Computed properties of ZrRh5 (Cmmm)

This crystal was modelled from TiRh5 (Cmmm) by replacing Ti by Zr.

Method
We optimised the atoms and lattice with plane-wave r2SCAN in VASP, keeping the symmetry. For comparison we relaxed it with PBEsol (VASP) and the machine-learned potential MACE-MPA-0.

Computing times, on virtual CPUs of a shared Intel Xeon server
Method | k-points | One run
r2SCAN (VASP) | 10×10×9 | 2.7 min on 6 CPUs
PBEsol (VASP) | 10×10×9 | 2.7 min on 2 CPUs
LAK (VASP) | 10×10×9 | 6.7 min on 2 CPUs
MACE-MPA-0 | n/a | under 1 s on 1 CPU
One run is the wall time to compute the 6-atom cell from scratch, at fixed geometry with those k-points, plus any analysis of its bands, orbitals and charges, which differs between methods.

The density of states is a broadened average over interpolated bands, and can be 20% or more from the value at the Fermi level itself.

Structure
data_ZrRh5
_symmetry_space_group_name_H-M 'Cmmm'
_symmetry_Int_Tables_number 65
_cell_length_a 3.88
_cell_length_b 11.788
_cell_length_c 3.883
_cell_angle_alpha 90
_cell_angle_beta 90
_cell_angle_gamma 90
loop_
_atom_site_label
_atom_site_fract_x
_atom_site_fract_y
_atom_site_fract_z
Zr1 0 0 0
Rh1 0 0.5 0.5
Rh2 0 0.3322 0
Rh3 0 0.1724 0.5

Properties
Method | Formation energy (eV/atom) | Volume per atom (Å³) | Bulk modulus (GPa) | Density of states at E_F (states/eV per atom)
r2SCAN | −0.463 | 14.80 | n/a | 1.08
PBEsol | −0.423 | 14.49 | n/a | 1.14
MACE-MPA-0 | −0.416 | 15.11 | 224 | n/a

It has no band gap in r2SCAN, and the states at the Fermi level are mainly Rh d.

Stability
At 0 K, MACE-MPA-0 finds no imaginary vibration in a supercell of 48 atoms.